Relaxed structures: B13C2

In B13C2, one B atom in 26 (next to 2 C) was replaced by Br or In. All runs used one cell of 30 atoms, in which the atoms and the lattice relaxed.

Br substituting for B (next to 2 C) in B13C2 (R-3m), 1 in 26, relaxed in r2SCAN (VASP):
30
Lattice="-2.8221 4.9205 0.0383 2.8204 4.9195 0.0404 -0.0026 -3.3489 -8.4393" pbc="T T T"
B -0.946 -0.552 -7.666
B 0.939 -0.552 -7.666
B -0.004 1.005 -7.695
C -0.003 6.508 -6.577
B -0.003 -1.698 -6.466
B -1.434 0.777 -6.529
B 1.428 0.777 -6.531
B -0.003 1.639 -5.956
B -1.372 4.035 -5.913
B 1.365 4.034 -5.911
C -0.004 3.224 -5.622
B -0.913 0.482 -4.855
B 0.908 0.483 -4.854
B -0.002 -1.087 -4.834
B -0.004 3.208 -4.177
B -0.9 5.988 -3.551
B 0.893 5.987 -3.549
B -0.004 7.571 -3.494
C -0.003 3.215 -2.725
B -1.369 2.408 -2.433
B 1.363 2.408 -2.432
B -0.004 4.804 -2.417
B -1.427 5.653 -1.902
B 1.419 5.653 -1.901
C -0.004 -0.123 -1.84
B -0.004 8.157 -1.836
B -0.002 5.438 -0.693
B -0.906 7.083 -0.648
B 0.899 7.082 -0.647
Br 0.004 0.455 -0.052

Br substituting for B (next to 2 C) in B13C2 (R-3m), 1 in 26, relaxed in PBEsol (VASP):
30
Lattice="-2.8133 4.9086 0.0419 2.8122 4.908 0.0431 -0.0014 -3.3465 -8.4157" pbc="T T T"
B -0.002 0.995 -7.678
B -0.941 -0.559 -7.641
B 0.936 -0.559 -7.641
C -0.002 6.493 -6.557
B -1.429 0.773 -6.518
B 1.426 0.773 -6.519
B -0.002 -1.697 -6.443
B -0.002 1.633 -5.944
B -1.366 4.024 -5.887
B 1.361 4.024 -5.886
C -0.002 3.212 -5.613
B -0.002 -1.082 -4.817
B -0.909 0.482 -4.843
B 0.905 0.483 -4.843
B -0.002 3.186 -4.162
B -0.898 5.975 -3.534
B 0.893 5.974 -3.533
B -0.002 7.551 -3.474
C -0.002 3.204 -2.703
B -1.365 2.4 -2.423
B 1.361 2.4 -2.423
B -0.002 4.79 -2.416
B -1.421 5.634 -1.89
B 1.416 5.633 -1.889
C -0.002 -0.128 -1.825
B -0.002 8.133 -1.813
B -0.002 5.419 -0.692
B -0.905 7.049 -0.64
B 0.9 7.049 -0.639
Br 0.001 0.492 -0.051

In substituting for B (next to 2 C) in B13C2 (R-3m), 1 in 26, relaxed in r2SCAN (VASP):
{"group": "R-3m", "cell": {"a": 5.641, "c": 25.362}, "sites": [["B", "3b", 0, 0, 0.5], ["B", "18h", 0.0083, 0.5042, 0.5902], ["B", "18h", 0.0085, 0.5042, 0.0976], ["B", "18h", 0.1066, 0.2131, 0.8081], ["B", "18h", 0.1101, 0.2201, 0.3046], ["C", "6c", 0, 0, 0.0785], ["C", "6c", 0, 0, 0.443], ["In", "3a", 0, 0, 0]]}

In substituting for B (next to 2 C) in B13C2 (R-3m), 1 in 26, relaxed in PBEsol (VASP):
{"group": "R-3m", "cell": {"a": 5.628, "c": 25.285}, "sites": [["B", "3b", 0, 0, 0.5], ["B", "18h", 0.0079, 0.5039, 0.5904], ["B", "18h", 0.0085, 0.5043, 0.0976], ["B", "18h", 0.1066, 0.2132, 0.8081], ["B", "18h", 0.11, 0.2201, 0.3047], ["C", "6c", 0, 0, 0.0787], ["C", "6c", 0, 0, 0.4426], ["In", "3a", 0, 0, 0]]}
